Relaxed structures: Sn2Te3

Biaxial strain was applied to Sn2Te3 in the (0001) plane. Positive strain is tensile. The atoms and the rest of the lattice relaxed, so that the only stress is the imposed one.

Sn2Te3 (R-3m), unstable to distortion according to a learned potential, relaxed in rVV10 (our DFT code):
{"group": "R-3m", "cell": {"a": 4.354, "c": 61.655}, "sites": [["Sn", "6c", 0, 0, 0.048], ["Sn", "6c", 0, 0, 0.1478], ["Te", "6c", 0, 0, 0.2572], ["Te", "6c", 0, 0, 0.3516], ["Te", "6c", 0, 0, 0.4547]]}

Sn2Te3 (R-3m), unstable to distortion according to a learned potential, relaxed in r2SCAN+rVV10 (our DFT code) (doubtful: it relaxed to a cell whose proportions differ from the given one's by over 8%):
{"group": "R-3m", "cell": {"a": 4.173, "c": 65.025}, "sites": [["Sn", "6c", 0, 0, 0.0502], ["Sn", "6c", 0, 0, 0.1495], ["Te", "6c", 0, 0, 0.2563], ["Te", "6c", 0, 0, 0.357], ["Te", "6c", 0, 0, 0.4579]]}

Sn2Te3 (R-3m), unstable to distortion according to a learned potential, relaxed in LDA (CP2K):
{"group": "R-3m", "cell": {"a": 4.199, "c": 59.872}, "sites": [["Sn", "6c", 0, 0, 0.0483], ["Sn", "6c", 0, 0, 0.149], ["Te", "6c", 0, 0, 0.2565], ["Te", "6c", 0, 0, 0.3523], ["Te", "6c", 0, 0, 0.4555]]}

Sn2Te3 (R-3m), -1.5% biaxial strain in the (0001) plane, relaxed in rVV10 (our DFT code):
{"group": "R-3m", "cell": {"a": 4.289, "c": 62.914}, "sites": [["Sn", "6c", 0, 0, 0.048], ["Sn", "6c", 0, 0, 0.1478], ["Te", "6c", 0, 0, 0.2572], ["Te", "6c", 0, 0, 0.3519], ["Te", "6c", 0, 0, 0.4548]]}

Sn2Te3 (R-3m), -1.5% biaxial strain in the (0001) plane, relaxed in r2SCAN+rVV10 (our DFT code) (doubtful: it relaxed to a cell whose proportions differ from the given one's by over 8%):
{"group": "R-3m", "cell": {"a": 4.111, "c": 65.963}, "sites": [["Sn", "6c", 0, 0, 0.0504], ["Sn", "6c", 0, 0, 0.1496], ["Te", "6c", 0, 0, 0.2562], ["Te", "6c", 0, 0, 0.3573], ["Te", "6c", 0, 0, 0.458]]}

Sn2Te3 (R-3m), -1.5% biaxial strain in the (0001) plane, relaxed in LDA (CP2K):
{"group": "R-3m", "cell": {"a": 4.137, "c": 61.034}, "sites": [["Sn", "6c", 0, 0, 0.0483], ["Sn", "6c", 0, 0, 0.1489], ["Te", "6c", 0, 0, 0.2566], ["Te", "6c", 0, 0, 0.3527], ["Te", "6c", 0, 0, 0.4556]]}

Sn2Te3 (R-3m), +1.5% biaxial strain in the (0001) plane, relaxed in rVV10 (our DFT code):
{"group": "R-3m", "cell": {"a": 4.419, "c": 60.229}, "sites": [["Sn", "6c", 0, 0, 0.048], ["Sn", "6c", 0, 0, 0.1478], ["Te", "6c", 0, 0, 0.2571], ["Te", "6c", 0, 0, 0.3512], ["Te", "6c", 0, 0, 0.4545]]}

Sn2Te3 (R-3m), +1.5% biaxial strain in the (0001) plane, relaxed in r2SCAN+rVV10 (our DFT code) (doubtful: it relaxed to a cell whose proportions differ from the given one's by over 8%):
{"group": "R-3m", "cell": {"a": 4.236, "c": 63.841}, "sites": [["Sn", "6c", 0, 0, 0.0497], ["Sn", "6c", 0, 0, 0.1494], ["Te", "6c", 0, 0, 0.2566], ["Te", "6c", 0, 0, 0.3563], ["Te", "6c", 0, 0, 0.4576]]}

Sn2Te3 (R-3m), +1.5% biaxial strain in the (0001) plane, relaxed in LDA (CP2K):
{"group": "R-3m", "cell": {"a": 4.264, "c": 58.402}, "sites": [["Sn", "6c", 0, 0, 0.0484], ["Sn", "6c", 0, 0, 0.149], ["Te", "6c", 0, 0, 0.2563], ["Te", "6c", 0, 0, 0.352], ["Te", "6c", 0, 0, 0.4552]]}

Sn2Te3 (R-3m), +3% biaxial strain in the (0001) plane, relaxed in rVV10 (our DFT code):
{"group": "R-3m", "cell": {"a": 4.485, "c": 58.666}, "sites": [["Sn", "6c", 0, 0, 0.0479], ["Sn", "6c", 0, 0, 0.1477], ["Te", "6c", 0, 0, 0.2573], ["Te", "6c", 0, 0, 0.3507], ["Te", "6c", 0, 0, 0.4542]]}

Sn2Te3 (R-3m), +3% biaxial strain in the (0001) plane, relaxed in r2SCAN+rVV10 (our DFT code) (doubtful: it relaxed to a cell whose proportions differ from the given one's by over 8%):
{"group": "R-3m", "cell": {"a": 4.299, "c": 61.259}, "sites": [["Sn", "6c", 0, 0, 0.0469], ["Sn", "6c", 0, 0, 0.149], ["Te", "6c", 0, 0, 0.259], ["Te", "6c", 0, 0, 0.3518], ["Te", "6c", 0, 0, 0.4566]]}

Sn2Te3 (R-3m), +3% biaxial strain in the (0001) plane, relaxed in LDA (CP2K):
{"group": "R-3m", "cell": {"a": 4.327, "c": 56.963}, "sites": [["Sn", "6c", 0, 0, 0.0484], ["Sn", "6c", 0, 0, 0.1489], ["Te", "6c", 0, 0, 0.2561], ["Te", "6c", 0, 0, 0.3516], ["Te", "6c", 0, 0, 0.4548]]}

Sn2Te3 (R-3m), +3% biaxial strain in the (0001) plane, other dimensions held, relaxed in rVV10 (our DFT code):
{"group": "R-3m", "cell": {"a": 4.485, "c": 61.652}, "sites": [["Sn", "6c", 0, 0, 0.0468], ["Sn", "6c", 0, 0, 0.1473], ["Te", "6c", 0, 0, 0.2593], ["Te", "6c", 0, 0, 0.3505], ["Te", "6c", 0, 0, 0.455]]}

Sn2Te3 (R-3m), +3% biaxial strain in the (0001) plane, other dimensions held, relaxed in r2SCAN+rVV10 (our DFT code) (doubtful: it relaxed to a cell whose proportions differ from the given one's by over 8%):
{"group": "R-3m", "cell": {"a": 4.299, "c": 65.002}, "sites": [["Sn", "6c", 0, 0, 0.0493], ["Sn", "6c", 0, 0, 0.1494], ["Te", "6c", 0, 0, 0.2577], ["Te", "6c", 0, 0, 0.3565], ["Te", "6c", 0, 0, 0.4585]]}

Sn2Te3 (R-3m), +3% biaxial strain in the (0001) plane, other dimensions held, relaxed in LDA (CP2K):
{"group": "R-3m", "cell": {"a": 4.327, "c": 59.828}, "sites": [["Sn", "6c", 0, 0, 0.0471], ["Sn", "6c", 0, 0, 0.1488], ["Te", "6c", 0, 0, 0.2586], ["Te", "6c", 0, 0, 0.3512], ["Te", "6c", 0, 0, 0.456]]}
